Relaxed structures: MgSe2

In MgSe2, every Mg atom was replaced by Be, Ca or Sr. Each began in the structure of MgSe2, and the atoms and the lattice relaxed within its symmetry.

MgSe2 (C2/m), relaxed in SCAN+rVV10 (VASP):
{"group": "C2/m", "cell": {"a": 6.875, "b": 4.316, "c": 5.421, "beta": 115.62}, "sites": [["Mg", "2a", 0, 0, 0], ["Se", "4i", 0.0618, 0.5, 0.7421]]}

BeSe2 (C2/m), unstable to distortion according to a learned potential, relaxed in PBEsol (Quantum ESPRESSO):
{"group": "C2/m", "cell": {"a": 6.195, "b": 3.739, "c": 5.214, "beta": 113.3}, "sites": [["Be", "2a", 0, 0, 0], ["Se", "4i", 0.07, 0.5, 0.756]]}

CaSe2 (C2/m), relaxed in PBEsol (Quantum ESPRESSO):
{"group": "C2/m", "cell": {"a": 6.988, "b": 5.056, "c": 5.29, "beta": 112.9}, "sites": [["Ca", "2a", 0, 0, 0], ["Se", "4i", 0.0432, 0.5, 0.7455]]}

CaSe2 (C2/m), relaxed in r2SCAN (VASP):
{"group": "C2/m", "cell": {"a": 7.239, "b": 5.017, "c": 5.467, "beta": 115.65}, "sites": [["Ca", "2a", 0, 0, 0], ["Se", "4i", 0.0433, 0.5, 0.7378]]}

CaSe2 (C2/m), relaxed in SCAN+rVV10 (VASP):
{"group": "C2/m", "cell": {"a": 7.149, "b": 5.021, "c": 5.43, "beta": 115.66}, "sites": [["Ca", "2a", 0, 0, 0], ["Se", "4i", 0.0399, 0.5, 0.7386]]}

SrSe2 (I4/mmm), unstable to distortion according to a learned potential, relaxed in PBEsol (Quantum ESPRESSO):
{"group": "I4/mmm", "cell": {"a": 5.693, "c": 5.343}, "sites": [["Se", "4d", 0, 0.5, 0.25], ["Sr", "2a", 0, 0, 0]]}

SrSe2 (I4/mmm), unstable to distortion according to a learned potential, relaxed in r2SCAN (VASP):
{"group": "I4/mmm", "cell": {"a": 5.772, "c": 5.403}, "sites": [["Se", "4d", 0, 0.5, 0.25], ["Sr", "2a", 0, 0, 0]]}

SrSe2 (I4/mmm), unstable to distortion according to a learned potential, relaxed in SCAN+rVV10 (VASP):
{"group": "I4/mmm", "cell": {"a": 5.738, "c": 5.374}, "sites": [["Se", "4d", 0, 0.5, 0.25], ["Sr", "2a", 0, 0, 0]]}
